TmVP4 (Pbam)

The starting structure is that of HoVB4 (Pbam), with Ho replaced by Tm, and B replaced by P.

Method
VASP relaxed the atoms and the lattice in PBE, with PBE PAW potentials (P, V_pv, Tm_3), a 520 eV cutoff, Gaussian smearing of 0.1 eV and 3×2×8 k-points along the computed cell's own vectors. The spins are collinear and spin–orbit coupling is left out, so no moment has an orbital part. An atom's moment is the part within a sphere round it, so the atoms' moments needn't add up to the cell's.

Computing times, on virtual CPUs of a shared server
Method | k-points | Work | Runs | Total CPU time
PBE (VASP) | 3×2×8 | 1 cell of 24 atoms, relaxed | 6 | 5.1 h
A total includes any relaxation, mostly from another method's geometry, and further runs for band edges, spin states, other properties or references, whose cells and meshes can differ.

A machine-learned potential finds that the relaxed structure, once disturbed, distorts and gains about 5 meV per atom or more. The atoms moved far, or the cell changed much in shape, as it relaxed. So its bonds may not be those of the starting structure. The 4f electrons of Tm are frozen in the core, as in Tm³⁺, so no computed moment includes theirs. By Hund's rules the free ion has 7 μB, from spin and orbit together, and a crystal's field can lower that. The PBE formation energy is against the pure elements, each relaxed by the same method, and has no fitted corrections. In a test on known compounds, such values lay typically 0.05 eV per atom from measured enthalpies, and over 0.18 in one case of ten. It doesn't show whether the crystal is stable against other compounds.

Results
Property | Method and value
Net spin moment of the 24-atom cell, without the 4f electrons of Tm | PBE gives 0.00 μB
Formation energy | PBE gives −0.520 eV/atom
Volume | PBE gives 17.82 Å³ per atom

In PBE the state given has no atom with a moment of 0.1 μB or more, and no gap or one of under 0.1 eV. Its spins started with sizes of 2.5 μB on V. The crystal was first relaxed from a start with parallel spins, and two other patterns of signs were then tried at that geometry. Both ended with much the same moments as the first. An order that wasn't tried may lie lower. The relaxation kept the symmetry of the atoms and their starting spins. Any distortions of under 0.02 Å were then averaged out.

Structure
The crystal is orthorhombic, Pbam (No. 55), with a = 8.985 Å, b = 13.985 Å, c = 3.404 Å. These and the sites are of the conventional cell, and the computed one has 24 atoms.

Element | Site | Position | Spin moment in PBE, without the 4f electrons of Tm (μB)
P | 4g | 0.4614, 0.3890, 0 | 0.00
P | 4g | 0.2251, 0.2731, 0 | 0.00
P | 4g | 0.0531, 0.4284, 0 | 0.00
P | 4g | 0.1845, 0.0255, 0 | 0.00
V | 4h | 0.2516, 0.4050, 1/2 | 0.00
Tm | 4h | 0.4633, 0.2209, 1/2 | 0.00